Computed properties of Re3MoS3Se2Te3 (Cm)

Re3MoS3Se2Te3 was modelled from Mo4S3Se2Te3 (Cm; itself made from MoS2 by substitution) by replacing 75% of the Mo by Re in an ordered pattern.

The geometry is from PBE+D3(BJ) (420 eV cutoff) under symmetry constraints.

Computing times, on virtual CPUs of a shared Intel Xeon (Granite Rapids) server
Method | k-points | One run
PBE+D3(BJ) | 9×5×9 | 2.5 min on 6 CPUs
r2SCAN+D3(BJ)-ATM | 9×5×9 | 4.6 min on 2 CPUs
One run is the wall time to compute the 12-atom cell from scratch, at fixed geometry with those k-points, plus any analysis of its bands, orbitals and charges, which differs between methods.

The density of states is a broadened average over interpolated bands, and can be 20% or more from the value at the Fermi level itself. The formation energy's elemental references include the S8 molecule.

The crystal is monoclinic, Cm (No. 8), with a = 26.723 Å, b = 3.198 Å, c = 5.782 Å, β = 99.8°. Its sites are S 2a (0.8269, 0, 0.509), 2a (0.0690, 0, 0.399), 2a (0.6809, 0, 0.989); Se 2a (0.5542, 0, 0.883), 2a (0.4446, 0, 0.118); Re 2a (0.3747, 0, 0.776), 2a (0.6208, 0, 0.245), 2a (0.8753, 0, 0.184); Mo 2a (0.1219, 0, 0.795); Te 2a (0.1941, 0, 0.499), 2a (0.9421, 0, 0.601), 2a (0.2955, 0, 0.001).

Property | PBE+D3(BJ)
Formation energy (eV/atom) | −0.290
Volume per atom (Å³) | 20.28
Density of states within 0.4 eV of E_F (states/eV per atom) | 0.39

It has no band gap in PBE+D3(BJ).

Its PBE+D3(BJ) energy of mixing from Mo4S3Se2Te3 and Re4S3Se2Te3 in the Cm structure is +10 meV/atom.